Computed properties of TiIr2Al5 (I4/mmm)

This crystal was modelled from TiCo2Al5 (I4/mmm) by replacing Co by Ir.

How was it computed?
r2SCAN: meta-GGA DFT (our DFT code), gave the structure
HSE06: hybrid DFT (our DFT code), relaxed for itself
PBEsol: plane-wave DFT (our DFT code), relaxed for itself

Computing times, on virtual CPUs of a shared AMD EPYC server
Method | k-points | One run
r2SCAN (our DFT code) | 9×9×9 | 45 s on 1 CPU
PBEsol (our DFT code) | 9×9×9 | 36 s on 1 CPU
r2SCAN+rVV10 (our DFT code) | 9×9×9 | 70 s on 2 CPUs
HSE06 (our DFT code) | 7×7×7 | 59 s on 4 CPUs
HSE12 (our DFT code) | 7×7×7 | 44 s on 4 CPUs
RPA@r2SCAN (VASP) | n/a | not given
One run is the wall time to compute the 8-atom cell from scratch, at fixed geometry with those k-points, plus any analysis of its bands, orbitals and charges, which differs between methods. The RPA's time for a cell covers about twenty starts of its program, on the primitive cell and several k-meshes, which count as one run.

HSE06 tends to make a metal's bands too wide and its moments too large, so a GGA is often nearer to measurement. The density of states is a broadened average over interpolated bands, and can be 20% or more from the value at the Fermi level itself.

Where are the atoms?
The crystal is tetragonal (I4/mmm). Its primitive cell in extended XYZ format, in Å:
8
Lattice="0 -4.026 0 -4.026 0 0 2.013 -2.013 -7.3492" pbc="T T T"
Al -2.013 -2.013 0
Al -2.013 -4.026 -5.29
Al 0 -2.013 -2.059
Al 0 -2.013 -5.29
Al -2.013 -4.026 -2.059
Ti 0 0 0
Ir -2.013 -2.013 -3.814
Ir 0 -4.026 -3.536

What is known of its stability?
At 0 K, PBEsol finds no imaginary vibration at the zone centre. The RPA's numerical error is about 5 meV per atom in a crystal with a clear gap and 15 in one without, or at times three times that, so it doesn't resolve smaller differences. In RPA@r2SCAN (VASP), at the r2SCAN geometry, this crystal's formation energy from the elements is −0.668 eV/atom.

What does the calculation predict?
Formation energy (eV/atom): r2SCAN gives −0.716, HSE06 gives −0.779, PBEsol gives −0.646
Volume per atom (Å³): r2SCAN gives 14.89, HSE06 gives 14.85, PBEsol gives 14.81
Bulk modulus (GPa): r2SCAN gives 151, HSE06 gives 152, PBEsol gives 148
Density of states at E_F (states/eV per atom): r2SCAN gives 0.39, HSE06 gives 0.33, PBEsol gives 0.41
Shear modulus (GPa): r2SCAN gives 99, HSE06 gives 99, PBEsol gives 94
Debye temperature from elasticity (K): r2SCAN gives 474, HSE06 gives 474, PBEsol gives 462

It has no band gap in r2SCAN, and the states at the Fermi level are mainly Ti d and Al p. It has none in HSE06 or HSE12 either.